Relaxed structures: YTlGeBr6

One point defect at a time was put into YTlGeBr6: Br vacancy; Br interstitial; Tl interstitial. The perfect cell has 27 atoms. Its lattice was held, and the atoms relaxed.

YTlGeBr6 (P312), relaxed in HSE06:
{"group": "P312", "cell": {"a": 7.279, "c": 7.336}, "sites": [["Br", "6l", 0.0014, 0.3699, 0.2818], ["Ge", "1f", "2/3", "1/3", 0.5], ["Tl", "1a", 0, 0, 0], ["Y", "1d", "1/3", "2/3", 0.5]]}

YTlGeBr6 (P312), relaxed in PBEsol:
{"group": "P312", "cell": {"a": 7.177, "c": 7.003}, "sites": [["Br", "6l", 0, 0.3695, 0.2717], ["Ge", "1f", "2/3", "1/3", 0.5], ["Tl", "1a", 0, 0, 0], ["Y", "1d", "1/3", "2/3", 0.5]]}

A neutral Br vacancy in YTlGeBr6 (P312), 27-atom cell, spin-polarized, relaxed in HSE06:
26
Lattice="7.2787 0 7.3357 -3.6393 6.3035 7.3357 -3.6393 -6.3035 7.3357" pbc="T T T"
Br -2.335 -3.96 5.18
Br -2.431 -0.009 5.187
Br 4.575 0.059 5.212
Br 1.165 2.11 5.218
Br -2.338 4.013 5.569
Tl 0.072 -0.181 7.548
Br 3.065 0.107 9.242
Br 2.171 -3.797 9.331
Br -1.822 -2.623 9.282
Br -1.277 2.31 9.388
Br 2.436 4.015 9.538
Ge -0.09 -4.268 10.906
Y 3.633 -1.992 10.964
Ge -3.668 2.16 10.951
Ge 4.152 2.234 10.962
Y 0.087 4.119 11.037
Y -3.739 -2.097 11.242
Br -2.417 4.067 12.415
Br 1.353 -2.154 12.52
Br -2.677 -0.062 12.677
Br 1.183 2.421 12.816
Tl 3.566 -6.214 14.656
Tl -0.011 0.08 14.682
Br -4.5 -0.03 16.702
Br 2.318 3.88 16.675
Br 2.511 -0.209 16.861

A neutral Br vacancy in YTlGeBr6 (P312), 27-atom cell, spin-polarized, relaxed in PBEsol:
26
Lattice="7.1766 0 7.0027 -3.5883 6.2151 7.0027 -3.5883 -6.2151 7.0027" pbc="T T T"
Br -2.321 -3.947 4.979
Br 4.547 0.03 5.031
Br -2.42 0.002 5.059
Br 1.15 2.074 5.058
Br -2.359 4.049 5.395
Tl 0.101 -0.229 7.214
Br 2.108 -3.692 8.815
Br -1.776 -2.593 8.816
Br 3.019 0.168 8.802
Br -1.266 2.233 8.885
Ge -0.085 -4.186 10.435
Ge -3.613 2.061 10.43
Y 3.588 -1.956 10.474
Ge 4.059 2.24 10.496
Y 0.094 4.052 10.508
Y -3.732 -2.098 10.725
Br -2.322 3.947 11.942
Br 1.277 -2.151 11.995
Br -2.688 -0.033 12.142
Br 1.313 2.285 12.146
Tl -0.039 0.138 14.014
Tl 3.473 -6.046 14.133
Br 2.26 3.835 15.832
Br -4.429 -0.058 15.857
Br -1.137 -2.25 16.026
Br 2.521 -0.17 15.991

A neutral Br vacancy in YTlGeBr6 (P312), 27-atom cell, spin-polarized, relaxed in r2SCAN:
26
Lattice="7.2588 0 7.1425 -3.6294 6.2863 7.1425 -3.6294 -6.2863 7.1425" pbc="T T T"
Br -2.34 -4.001 5.049
Br -2.42 -0.006 5.143
Br 4.619 0.044 5.078
Br 1.121 2.082 5.156
Br -2.41 4.11 5.464
Tl 0.099 -0.257 7.393
Br 2.114 -3.731 9.022
Br -1.874 -2.687 8.969
Br 3.094 0.131 8.96
Br -1.268 2.29 9.053
Br 2.48 3.974 9.238
Ge -0.093 -4.275 10.605
Ge -3.659 2.125 10.625
Y 3.627 -1.967 10.697
Ge 4.193 2.294 10.7
Y 0.099 4.081 10.726
Y -3.764 -2.117 10.956
Br -2.386 4.05 12.111
Br 1.343 -2.153 12.258
Br -2.663 -0.066 12.361
Br 1.23 2.349 12.457
Tl -0.041 0.101 14.323
Tl 3.472 -6.031 14.436
Br -4.448 -0.046 16.179
Br 2.304 3.863 16.172
Br 2.538 -0.192 16.342

A neutral Br interstitial in YTlGeBr6 (P312), 27-atom cell, spin-polarized, relaxed in HSE06:
28
Lattice="7.2787 0 7.3357 -3.6393 6.3035 7.3357 -3.6393 -6.3035 7.3357" pbc="T T T"
Br 1.184 -2.309 5.328
Br 4.45 0.134 5.358
Br -2.336 -3.485 5.591
Br -1.866 3.375 5.651
Tl -0.499 0.265 7.512
Br -3.589 -0.355 8.546
Br 2.009 4.031 9.307
Br 2.52 0.062 9.445
Br 2.062 -4.09 9.502
Br -1.229 -2.472 9.546
Br -1.561 2.599 9.494
Br -1.136 -6.135 9.652
Y 3.505 -2.124 10.923
Y -3.816 -1.902 10.904
Ge 3.688 2.093 10.945
Ge -0.172 -4.163 11.076
Y -0.041 4.243 11.111
Ge -3.774 2.202 11.233
Br 4.689 0.028 12.25
Br -2.24 -3.909 12.515
Br 1.178 -2.348 12.545
Br -2.618 0.065 12.527
Br 1.305 2.486 12.726
Tl 0.51 0.034 15.145
Br 1.99 3.729 16.598
Br 2.196 -3.907 16.691
Br 1.217 -0.175 18.267
Tl 0.272 -0.235 21.353

A neutral Br interstitial in YTlGeBr6 (P312), 27-atom cell, spin-polarized, relaxed in PBEsol:
28
Lattice="7.1766 0 7.0027 -3.5883 6.2151 7.0027 -3.5883 -6.2151 7.0027" pbc="T T T"
Br 1.174 -2.28 5.18
Br 4.41 0.142 5.204
Br -1.945 3.337 5.404
Br -2.306 -3.424 5.458
Tl -0.414 0.211 7.119
Br -3.533 -0.237 8.134
Br 2.425 0.015 8.945
Br 2.054 4.028 8.89
Br 2.029 -4.097 9.035
Br -1.522 2.545 9.019
Br -1.234 -2.389 9.057
Y 3.45 -2.106 10.438
Y -3.756 -1.877 10.417
Ge 3.608 2.099 10.387
Ge -0.158 -4.113 10.585
Y -0.066 4.178 10.641
Ge -3.787 2.072 10.722
Br 4.794 0.011 11.57
Br -2.296 -3.87 12.008
Br 1.147 -2.289 12.067
Br -2.563 0.042 12.067
Br 1.344 2.386 12.158
Tl 0.532 0.083 14.416
Br 2.148 -3.745 15.766
Br 1.925 3.536 15.75
Br -4.734 0.137 16.148
Br 1.233 -0.065 17.491
Tl 0.24 -0.204 20.511

A neutral Br interstitial in YTlGeBr6 (P312), 27-atom cell, spin-polarized, relaxed in r2SCAN:
28
Lattice="7.2588 0 7.1425 -3.6294 6.2863 7.1425 -3.6294 -6.2863 7.1425" pbc="T T T"
Br 1.185 -2.272 5.281
Br 4.467 0.144 5.276
Br -2.374 -3.48 5.523
Br -1.863 3.33 5.573
Tl -0.457 0.29 7.285
Br -3.607 -0.306 8.28
Br 1.967 4.027 8.955
Br 2.511 0.052 9.124
Br 2.052 -4.084 9.166
Br -1.233 -2.423 9.258
Br -1.559 2.561 9.281
Br -1.166 -6.122 9.361
Y 3.504 -2.145 10.608
Y -3.829 -1.875 10.626
Ge 3.722 2.071 10.612
Ge -0.179 -4.13 10.777
Y -0.014 4.248 10.833
Ge -3.741 2.214 10.999
Br 4.785 0.016 11.841
Br -2.244 -3.897 12.234
Br 1.176 -2.306 12.245
Br -2.619 0.063 12.294
Br 1.326 2.453 12.413
Tl 0.456 0.03 14.701
Br 2.013 3.687 16.097
Br 2.221 -3.888 16.16
Br 1.14 -0.216 17.815
Tl 0.237 -0.27 20.911

A neutral Tl interstitial in YTlGeBr6 (P312), 27-atom cell, spin-polarized, relaxed in HSE06:
{"group": "R32", "cell": {"a": 12.607, "c": 22.007}, "sites": [["Br", "18f", 0.0627, 0.5222, 0.7459], ["Br", "18f", 0.0849, 0.5503, 0.0728], ["Br", "18f", 0.0873, 0.5422, 0.4053], ["Ge", "9d", 0, 0.665, 0], ["Tl", "3a", 0, 0, 0], ["Tl", "3b", 0, 0, 0.5], ["Tl", "6c", 0, 0, 0.1566], ["Y", "9d", 0, 0.3409, 0]]}

A neutral Tl interstitial in YTlGeBr6 (P312), 27-atom cell, spin-polarized, relaxed in PBEsol:
{"group": "R32", "cell": {"a": 12.43, "c": 21.008}, "sites": [["Br", "18f", 0.067, 0.5275, 0.7483], ["Br", "18f", 0.086, 0.5489, 0.0762], ["Br", "18f", 0.0875, 0.5429, 0.4092], ["Ge", "9d", 0, 0.6661, 0], ["Tl", "3a", 0, 0, 0], ["Tl", "3b", 0, 0, 0.5], ["Tl", "6c", 0, 0, 0.1635], ["Y", "9d", 0, 0.3395, 0]]}

A neutral Tl interstitial in YTlGeBr6 (P312), 27-atom cell, spin-polarized, relaxed in r2SCAN:
{"group": "R32", "cell": {"a": 12.573, "c": 21.428}, "sites": [["Br", "18f", 0.0628, 0.5219, 0.749], ["Br", "18f", 0.0863, 0.5518, 0.0743], ["Br", "18f", 0.0871, 0.5425, 0.4079], ["Ge", "9d", 0, 0.6658, 0], ["Tl", "3a", 0, 0, 0], ["Tl", "3b", 0, 0, 0.5], ["Tl", "6c", 0, 0, 0.1589], ["Y", "9d", 0, 0.3405, 0]]}
